Zn3CS (P3m1)

Zn3CS was derived from Zn3CSe (P3m1; itself made from Mg3As2 by substitution) by replacing Se by S.

Structure relaxed by PBEsol in the program VASP. Relaxed separately: the machine-learned potential MACE-MPA-0.

Computing times, on virtual CPUs of a shared server
Method | k-points | One run
PBEsol (VASP) | 13×13×6 | 3 min on 1 CPU
MACE-MPA-0 | n/a | under 1 s on 1 CPU
One run is the wall time to compute the 5-atom cell from scratch, at fixed geometry with those k-points, plus any analysis of its bands, orbitals and charges, which differs between methods.

A machine-learned potential finds that this structure, once disturbed, distorts and gains at least 97 meV per atom. The density of states is a broadened average over interpolated bands, and can be 20% or more from the value at the Fermi level itself. The formation energy's elemental references include diamond-cubic C and the S8 molecule.

data_Zn3CS
_symmetry_space_group_name_H-M 'P3m1'
_symmetry_Int_Tables_number 156
_cell_length_a 3.574
_cell_length_b 3.574
_cell_length_c 6.235
_cell_angle_alpha 90
_cell_angle_beta 90
_cell_angle_gamma 120
loop_
_atom_site_label
_atom_site_fract_x
_atom_site_fract_y
_atom_site_fract_z
C1 0 0 0.2556
Zn1 0.3333 0.6667 0.304
Zn2 0 0 0.5892
Zn3 0.6667 0.3333 0.0707
S1 0.3333 0.6667 0.7807

At 0 K, MACE-MPA-0 finds it unstable, with imaginary vibration at the zone centre (down to 46i cm⁻¹). In PBEsol it is unstable against its elements.

Method | Formation energy (eV/atom) | Volume per atom (Å³) | Density of states at E_F (states/eV per atom)
PBEsol | 0.233 | 13.79 | 0.08
MACE-MPA-0 | 0.283 | 15.01 | n/a

It has no band gap in PBEsol.